Monoclinic ZrAgGa from first principles

This crystal was derived from ZrAuGa (C2/m) by replacing Au by Ag.

The DFT code relaxed the cell in r2SCAN, with the DFT code's soft PAW datasets, plane waves to 500 eV, Gaussian smearing of 0.1 eV. A copy was also relaxed with the hybrid HSE06.

Computing times, on virtual CPUs of a shared Intel Xeon server
Method | k-points | One run
r2SCAN | 10×10×7 | 3.3 min on 1 CPU
r2SCAN+D3(BJ)-ATM | 10×10×7 | 2 min on 1 CPU
HSE06 | 8×8×6 | 99 s on 6 CPUs
One run is the wall time to compute the 6-atom cell from scratch, at fixed geometry with those k-points, plus any analysis of its bands, orbitals and charges, which differs between methods.

The plasma energy is the unscreened one, from the bands' slopes on the Fermi surface, which was sampled on a fine grid of its own, and not on the k-mesh. It is not the plasmon's energy, which is shifted by transitions between bands. Among metals that have been measured, Drude fits to optical data mostly come within 10% of such values for simple and noble metals. They are up to about 40% lower for transition metals and their compounds, and lower still for strongly correlated ones. The mean over directions is a root mean square. The resistivity is only the part that phonons cause in a perfect, ordered crystal, by the Boltzmann equation with harmonic phonons and no thermal expansion. In tests, half of 74 compounds measured 1.1 to 2 times r2SCAN's value, or 1.2 to 2.1 times PBEsol's, in part from their defects. A quarter measured more, carbides often several times as much, and a few about a third less than was computed. The mean over directions is the inverse of the mean conductivity, and is near a polycrystal's value. HSE06 tends to make a metal's bands too wide and its moments too large, so a GGA is often nearer to measurement.

data_ZrAgGa
_symmetry_space_group_name_H-M 'C2/m'
_symmetry_Int_Tables_number 12
_cell_length_a 9.998
_cell_length_b 4.047
_cell_length_c 6.807
_cell_angle_alpha 90
_cell_angle_beta 126.61
_cell_angle_gamma 90
loop_
_atom_site_label
_atom_site_fract_x
_atom_site_fract_y
_atom_site_fract_z
Ga1 0.35 0 0.3367
Zr1 0.0604 0 0.3119
Ag1 0.6677 0 0.0787

Property | r2SCAN | HSE06
Formation energy (eV/atom) | −0.351 | −0.342
Volume per atom (Å³) | 18.42 | 18.53
Resistivity from phonons at 300 K (mean over directions), in μΩ cm | 40.8 | n/a
Drude plasma energy (mean over directions), in eV | 3.42 | n/a

It has no band gap in r2SCAN, and the states at the Fermi level are mainly Zr d. It has none in HSE06 either.

At 0 K, r2SCAN finds no imaginary vibration in a supercell of 192 atoms.